Crystal record: MgAgZn2 (I-4m2)

The starting structure is a calculated one from the Alexandria database (agm003167919).

How was it computed?
Structure relaxed by PBEsol in a DFT program. Relaxed separately: the machine-learned potential PET-OMat-S.

Computing times, on virtual CPUs of a shared AMD EPYC server
Method | k-points | One run
PBEsol | 12×12×12 | 40 s on 1 CPU
r2SCAN | 12×12×12 | 36 s on 1 CPU
HSE06 | 10×10×10 | 43 s on 6 CPUs
PET-OMat-S | n/a | under 1 s on 1 CPU
One run is the wall time to compute the 4-atom cell from scratch, at fixed geometry with those k-points, plus any analysis of its bands, orbitals and charges, which differs between methods.

The plasma energy is the unscreened one, from the bands' slopes on the Fermi surface, which was sampled on a fine grid of its own, and not on the k-mesh. It is not the plasmon's energy, which is shifted by transitions between bands. Among metals that have been measured, Drude fits to optical data mostly come within 10% of such values for simple and noble metals. They are up to about 40% lower for transition metals and their compounds, and lower still for strongly correlated ones. The mean over directions is a root mean square. The resistivity is only the part that phonons cause in a perfect, ordered crystal, by the Boltzmann equation with harmonic phonons and no thermal expansion. In tests, half of 74 compounds measured 1.1 to 2 times r2SCAN's value, or 1.2 to 2.1 times PBEsol's, in part from their defects. A quarter measured more, carbides often several times as much, and a few about a third less than was computed. The mean over directions is the inverse of the mean conductivity, and is near a polycrystal's value.

Where are the atoms?
The crystal is tetragonal (I-4m2). Its primitive cell in POSCAR format:
MgAgZn2
1.0
-2.043 2.043 3.7893
2.043 -2.043 3.7893
2.043 2.043 -3.7893
Mg Zn Ag
1 2 1
Direct
0 0 0
0.5 0.5 0
0.75 0.25 0.5
0.25 0.75 0.5

What is known of its stability?
At 0 K, PBEsol finds no imaginary vibration in a supercell of 500 atoms.

What does the calculation predict?
Property | Method and value
Formation energy (eV/atom) | PBEsol gives −0.087, PET-OMat-S gives −0.106
Volume per atom (Å³) | PBEsol gives 15.82, PET-OMat-S gives 16.75
Resistivity from phonons at 300 K (mean over directions), in μΩ cm | PBEsol gives 7.39
Drude plasma energy (mean over directions), in eV | PBEsol gives 7.38

It has no band gap in PBEsol. It has none in HSE06 either.